Tetragonal Mg3PdNi8 from first principles

Mg3PdNi8 was built from Mg3PdCu8 (P-4m2; itself made from MgCu2 by substitution) by replacing Cu by Ni.

Method
VASP relaxed the cell in PBEsol, with PBE PAW potentials (Mg, Ni, Pd), a 500 eV cutoff, Gaussian smearing of 0.1 eV. A copy was also relaxed with the machine-learned potential SevenNet-l3i5.

Computing times, on virtual CPUs of a shared server
Method | k-points | One run
PBEsol (VASP) | 6×6×5 | 4.4 min on 1 CPU
SevenNet-l3i5 | n/a | 1.3 s on 1 CPU
One run is the wall time to compute the 12-atom cell from scratch, at fixed geometry with those k-points, plus any analysis of its bands, orbitals and charges, which differs between methods.

The density of states is a broadened average over interpolated bands, and can be 20% or more from the value at the Fermi level itself. The properties listed below are for a state with no moment on Ni.

Structure
The crystal is tetragonal, P-4m2 (No. 115), with a = 4.718 Å, c = 6.686 Å. Its sites are Mg 1d (0, 0, 1/2), 2g (1/2, 0, 0.237); Ni 4k (0.250, 1/2, 0.375), 4j (0, 0.250, 0.126); Pd 1b (1/2, 1/2, 0).

Properties
Formation energy (eV/atom): PBEsol gives −0.182, SevenNet-l3i5 gives −0.185
Volume per atom (Å³): PBEsol gives 12.40, SevenNet-l3i5 gives 12.99
Bulk modulus (GPa): SevenNet-l3i5 gives 140
Density of states within 0.4 eV of E_F (states/eV per atom): PBEsol gives 0.98

It has no band gap in PBEsol, and the states at the Fermi level are mainly Ni d. The force field EAM disagrees on the volume per atom, giving 14.20 Å³.

Stability
At 0 K, SevenNet-l3i5 finds no imaginary vibration in a supercell of 48 atoms.